Computed properties of AuO2 (R-3m)

AuO2 was modelled from CuO2 (Fmmm) by replacing Cu by Au, then relaxing it anew from a structure of space group R-3m.

Method
VASP relaxed the cell in r2SCAN+rVV10, with PBE PAW potentials (O, Au), a 520 eV cutoff, Gaussian smearing of 0.1 eV. That geometry also served for LDA (GPAW). A copy was also relaxed with rev-vdW-DF2 (VASP).

Computing times, on virtual CPUs of a shared AMD EPYC server
Method | k-points | One run
r2SCAN+rVV10 (VASP) | 13×13×13 | not given
rev-vdW-DF2 (VASP) | 13×13×13 | not given
LDA (GPAW) | 13×13×13 | 3.1 min on 2 CPUs
r2SCAN (VASP) | 13×13×13 | not given
One run is the wall time to compute the 3-atom cell from scratch, at fixed geometry with those k-points, plus any analysis of its bands, orbitals and charges, which differs between methods.

The cell's proportions changed by 32% as it relaxed. A machine-learned potential finds that this structure, once disturbed, distorts and gains at least 97 meV per atom. The Fermi velocity is from interpolated bands, which at times puts it 10 to 20% too low. The density of states is a broadened average over interpolated bands, and can be 20% or more from the value at the Fermi level itself.

Properties
Property | r2SCAN+rVV10 | rev-vdW-DF2 | LDA
Formation energy (eV/atom) | 0.181 | 0.105 | n/a
Volume per atom (Å³) | 12.34 | 12.66 | n/a
Density of states at E_F (states/eV per atom) | 0.73 | 0.81 | 0.79
Highest phonon at Γ (cm⁻¹) | n/a | 455 | n/a
Mean Fermi velocity (10⁵ m/s) | 2.4 | 2.2 | 2.3

It has no band gap in r2SCAN+rVV10, and the states at the Fermi level are mainly O p and Au d.

Stability
At 0 K, rev-vdW-DF2 finds it unstable against strain, though rev-vdW-DF2 in the program Quantum ESPRESSO finds no imaginary vibration at the zone centre. In r2SCAN+rVV10 it is unstable against its elements.

Structure
The crystal is trigonal (R-3m). Its primitive cell in extended XYZ format, in Å:
3
Lattice="-3.3303 0 0 1.6652 -2.8842 0 1.6652 0.9614 3.855" pbc="T T T"
O 0 -1.923 0.843
O 0 0 3.012
Au 0 0 0